Relaxed structures: Sn2GeSi5

In Sn2GeSi5, every Si atom was replaced by C or Pb. Each began in the structure of Sn2GeSi5, and the atoms and the lattice relaxed within its symmetry.

Sn2GeSi5 (R3m), relaxed in r2SCAN (our DFT code):
{"group": "R3m", "cell": {"a": 4.061, "c": 40.045}, "sites": [["Ge", "3a", 0, 0, 0.1285], ["Si", "3a", 0, 0, 0.1882], ["Si", "3a", 0, 0, 0.3714], ["Si", "3a", 0, 0, 0.6284], ["Si", "3a", 0, 0, 0.687], ["Si", "3a", 0, 0, 0.8725], ["Sn", "3a", 0, 0, 0.4364], ["Sn", "3a", 0, 0, 0.9376]]}

Sn2GeSi5 (R3m), relaxed in PBEsol (our DFT code):
{"group": "R3m", "cell": {"a": 4.047, "c": 39.961}, "sites": [["Ge", "3a", 0, 0, 0.8713], ["Si", "3a", 0, 0, 0.1275], ["Si", "3a", 0, 0, 0.3129], ["Si", "3a", 0, 0, 0.3715], ["Si", "3a", 0, 0, 0.6288], ["Si", "3a", 0, 0, 0.8115], ["Sn", "3a", 0, 0, 0.0625], ["Sn", "3a", 0, 0, 0.5639]]}

Sn2GeSi5 (R3m), relaxed in r2SCAN+SOC (our DFT code):
{"group": "R3m", "cell": {"a": 4.06, "c": 40.038}, "sites": [["Ge", "3a", 0, 0, 0.1285], ["Si", "3a", 0, 0, 0.1882], ["Si", "3a", 0, 0, 0.3714], ["Si", "3a", 0, 0, 0.6284], ["Si", "3a", 0, 0, 0.687], ["Si", "3a", 0, 0, 0.8725], ["Sn", "3a", 0, 0, 0.4364], ["Sn", "3a", 0, 0, 0.9376]]}

Sn2GeSi5 (R3m), relaxed in HISS (our DFT code):
{"group": "R3m", "cell": {"a": 4.04, "c": 39.808}, "sites": [["Ge", "3a", 0, 0, 0.8716], ["Si", "3a", 0, 0, 0.1274], ["Si", "3a", 0, 0, 0.313], ["Si", "3a", 0, 0, 0.3717], ["Si", "3a", 0, 0, 0.6285], ["Si", "3a", 0, 0, 0.8118], ["Sn", "3a", 0, 0, 0.0624], ["Sn", "3a", 0, 0, 0.5636]]}

Sn2GeSi5 (R3m), relaxed in rev-vdW-DF2 (CP2K):
{"group": "R3m", "cell": {"a": 4.097, "c": 40.388}, "sites": [["Ge", "3a", 0, 0, 0.1287], ["Si", "3a", 0, 0, 0.1886], ["Si", "3a", 0, 0, 0.371], ["Si", "3a", 0, 0, 0.6285], ["Si", "3a", 0, 0, 0.6869], ["Si", "3a", 0, 0, 0.8725], ["Sn", "3a", 0, 0, 0.4361], ["Sn", "3a", 0, 0, 0.9378]]}

Sn2GePb5 (R3m), unstable to distortion according to a learned potential, relaxed in PBEsol (our DFT code):
{"group": "R3m", "cell": {"a": 4.701, "c": 46.608}, "sites": [["Ge", "3a", 0, 0, 0.8768], ["Pb", "3a", 0, 0, 0.1262], ["Pb", "3a", 0, 0, 0.3117], ["Pb", "3a", 0, 0, 0.3757], ["Pb", "3a", 0, 0, 0.6203], ["Pb", "3a", 0, 0, 0.8179], ["Sn", "3a", 0, 0, 0.064], ["Sn", "3a", 0, 0, 0.5575]]}

Sn2GePb5 (R3m), unstable to distortion according to a learned potential, relaxed in r2SCAN+SOC (our DFT code):
{"group": "R3m", "cell": {"a": 4.724, "c": 46.916}, "sites": [["Ge", "3a", 0, 0, 0.1236], ["Pb", "3a", 0, 0, 0.1824], ["Pb", "3a", 0, 0, 0.3795], ["Pb", "3a", 0, 0, 0.6242], ["Pb", "3a", 0, 0, 0.6882], ["Pb", "3a", 0, 0, 0.8738], ["Sn", "3a", 0, 0, 0.4423], ["Sn", "3a", 0, 0, 0.936]]}

Sn2GePb5 (R3m), unstable to distortion according to a learned potential, relaxed in HISS (our DFT code):
{"group": "R3m", "cell": {"a": 4.67, "c": 46.512}, "sites": [["Ge", "3a", 0, 0, 0.8756], ["Pb", "3a", 0, 0, 0.1261], ["Pb", "3a", 0, 0, 0.3119], ["Pb", "3a", 0, 0, 0.3755], ["Pb", "3a", 0, 0, 0.6211], ["Pb", "3a", 0, 0, 0.817], ["Sn", "3a", 0, 0, 0.0641], ["Sn", "3a", 0, 0, 0.5587]]}

Sn2GePb5 (R3m), unstable to distortion according to a learned potential, relaxed in rev-vdW-DF2 (CP2K):
{"group": "R3m", "cell": {"a": 4.816, "c": 47.64}, "sites": [["Ge", "3a", 0, 0, 0.8767], ["Pb", "3a", 0, 0, 0.1263], ["Pb", "3a", 0, 0, 0.3115], ["Pb", "3a", 0, 0, 0.3757], ["Pb", "3a", 0, 0, 0.6204], ["Pb", "3a", 0, 0, 0.8178], ["Sn", "3a", 0, 0, 0.064], ["Sn", "3a", 0, 0, 0.5576]]}
